Computed properties of Co3Cu (Pmmm)

This crystal was modelled from Co3Pd (Pmmm; itself made from Co by substitution) by replacing Pd by Cu.

Method
PBEsol: plane-wave DFT (VASP), gave the structure
MACE-MPA-0: machine-learned potential, relaxed for itself

Computing times, on virtual CPUs of a shared server
Method | k-points | One run
PBEsol (VASP) | 14×10×7 | 2.9 min on 4 CPUs
MACE-MPA-0 | n/a | under 1 s on 1 CPU
One run is the wall time to compute the 4-atom cell from scratch, at fixed geometry with those k-points, plus any analysis of its bands, orbitals and charges, which differs between methods.

The density of states is a broadened average over interpolated bands, and can be 20% or more from the value at the Fermi level itself. The Fermi velocity is from interpolated bands, which at times puts it 10 to 20% too low. Bulk Co3Cu was computed with parallel spins. At its relaxed geometry under PBEsol, the lower of two antiparallel starts ends about 50 meV per magnetic atom higher, and no other order was tried.

Structure
The crystal is orthorhombic (Pmmm). Its primitive cell in fractional coordinates:
a, b, c = 2.455, 3.519, 4.919 Å; α, β, γ = 90°, 90°, 90°
Co 0 0 0.7425
Co 0 0 0.2575
Co 0.5 0.5 0.5
Cu 0.5 0.5 0

Properties
Property | PBEsol | MACE-MPA-0
Formation energy (eV/atom) | 0.106 | 0.101
Spin moment per atom (μB) | 1.21 | n/a
Volume per atom (Å³) | 10.62 | 11.22
Bulk modulus (GPa) | n/a | 181
Density of states at E_F (states/eV per atom) | 1.12 | n/a
Mean Fermi velocity (10⁵ m/s) | 2.7 | n/a

It has no band gap in PBEsol, and the states at the Fermi level are mainly Co d.

Stability
At 0 K, MACE-MPA-0 finds no imaginary vibration in a supercell of 64 atoms. In PBEsol it is unstable against its elements.